TaNi2P2 (P-3m1)

The starting structure is a calculated one from the Alexandria database (agm002232418).

VASP relaxed the cell in r2SCAN, with PBE PAW potentials (P, Ni, Ta_pv), a 450 eV cutoff, Gaussian smearing of 0.1 eV. That geometry also served for the hybrid HSE06 (VASP). A copy was also relaxed with PBEsol (VASP).

Computing times, on virtual CPUs of a shared AMD EPYC server
Method | k-points | One run
r2SCAN (VASP) | 13×13×7 | not given
r2SCAN (GPAW) | 13×13×7 | 4.5 min on 8 CPUs
PBEsol (VASP) | 13×13×7 | not given
rSCAN (VASP) | 13×13×7 | not given
HSE06 (VASP) | 10×10×6 | not given
RPA@r2SCAN (VASP) | n/a | not given
PBEsol+DMFT (w2dynamics) | 16×16×10 | not given
One run is the wall time to compute the 5-atom cell from scratch, at fixed geometry with those k-points, plus any analysis of its bands, orbitals and charges, which differs between methods. HSE06 (VASP) takes its exact exchange from every second k-point along each axis. The RPA's time for a cell covers about twenty starts of its program, on the primitive cell and several k-meshes, which count as one run. DMFT's k-points and times are for primitive cells, which can have fewer atoms, and one run covers its bands and all the iterations of its loop.

The properties listed below are for a state with no moment on Ni. The formation energy's elemental references include orthorhombic P. HSE06 tends to make a metal's bands too wide and its moments too large, so a GGA is often nearer to measurement. The density of states is a broadened average over interpolated bands, and can be 20% or more from the value at the Fermi level itself.

Formation energy (eV/atom): r2SCAN gives −0.689, PBEsol gives −0.705
Volume per atom (Å³): r2SCAN gives 13.39, PBEsol gives 13.24
Density of states at E_F (states/eV per atom): r2SCAN gives 0.51, HSE06 gives 0.34, PBEsol gives 0.54
Highest phonon at Γ (cm⁻¹): PBEsol gives 421

It has no band gap in r2SCAN, and the states at the Fermi level are mainly Ni d and Ta d. It has none in HSE06 either. Dynamical mean-field theory (PBEsol+DMFT in w2dynamics; U = 8.5 eV and J = 0.93 eV on Ni d; a static U of 2 eV on P p) describes the paramagnet at 600 K. Such results depend on U and J, and some true Mott insulators stay metals. The paramagnet is a Fermi liquid. It has a mass enhancement of 1.2 and no large unscreened d moment.

At 0 K, PBEsol finds no imaginary vibration at the zone centre, though the machine-learned potential SevenNet-l3i5 finds it unstable, with imaginary vibration in a supercell of 40 atoms (down to 30i cm⁻¹). The RPA's numerical error is about 5 meV per atom in a crystal with a clear gap and 15 in one without, or at times three times that, so it doesn't resolve smaller differences. Its formation energies count from magnetic elements whose own energies can be 0.1 to 0.2 eV per atom off. In RPA@r2SCAN (VASP), at the r2SCAN geometry, this crystal's formation energy from the elements is −0.572 eV/atom.

data_TaNi2P2
_symmetry_space_group_name_H-M 'P-3m1'
_symmetry_Int_Tables_number 164
_cell_length_a 3.665
_cell_length_b 3.665
_cell_length_c 5.755
_cell_angle_alpha 90
_cell_angle_beta 90
_cell_angle_gamma 120
loop_
_atom_site_label
_atom_site_fract_x
_atom_site_fract_y
_atom_site_fract_z
P1 0.6667 0.3333 0.2613
Ni1 0.3333 0.6667 0.346
Ta1 0 0 0